Relaxed structures: LaB3C3

In LaB3C3, a fraction x of the La atoms was replaced by Y. Every composition used one cell of 14 atoms with 2 of these sites, and the atoms and the lattice relaxed.

YB3C3 (R3m), relaxed in PBEsol (Quantum ESPRESSO):
{"group": "R3m", "cell": {"a": 7.408, "c": 4.243}, "sites": [["B", "9b", 0.0905, 0.5452, 0.1211], ["C", "9b", 0.2107, 0.4214, 0.2163], ["Y", "3a", 0, 0, 0.9879]]}
